Monoclinic MoTiSe3Te from first principles

This crystal was derived from HfTiSe3Te (P21/m; itself made from HfSe2 by substitution) by replacing Hf by Mo.

How was it computed?
Structure relaxed by rev-vdW-DF2 in the program VASP. Also run on that structure: r2SCAN+rVV10 (VASP).

Computing times, on virtual CPUs of a shared server
Method | k-points | One run
rev-vdW-DF2 (VASP) | 5×8×3 | 2.6 min on 12 CPUs
r2SCAN+rVV10 (VASP) | 5×8×3 | 6 min on 8 CPUs
One run is the wall time to compute the 12-atom cell from scratch, at fixed geometry with those k-points, plus any analysis of its bands, orbitals and charges, which differs between methods.

The density of states is a broadened average over interpolated bands, and can be 20% or more from the value at the Fermi level itself.

Where are the atoms?
data_MoTiSe3Te
_symmetry_space_group_name_H-M 'P21/m'
_symmetry_Int_Tables_number 11
_cell_length_a 6.205
_cell_length_b 3.446
_cell_length_c 12.391
_cell_angle_alpha 90
_cell_angle_beta 90.13
_cell_angle_gamma 90
loop_
_atom_site_label
_atom_site_fract_x
_atom_site_fract_y
_atom_site_fract_z
Ti1 0.7503 0.25 0.0017
Se1 0.0833 0.25 0.1245
Se2 0.5782 0.75 0.1261
Se3 0.0826 0.25 0.6488
Te1 0.4278 0.25 0.3783
Mo1 0.1783 0.75 0.5084

What does the calculation predict?
Property | Method and value
Formation energy (eV/atom) | rev-vdW-DF2 gives −0.799
Volume per atom (Å³) | rev-vdW-DF2 gives 22.08
Density of states within 0.4 eV of E_F (states/eV per atom) | rev-vdW-DF2 gives 0.35, r2SCAN+rVV10 gives 0.29

It has no band gap in rev-vdW-DF2, and the states at the Fermi level are mainly Ti d, Mo d and Se p.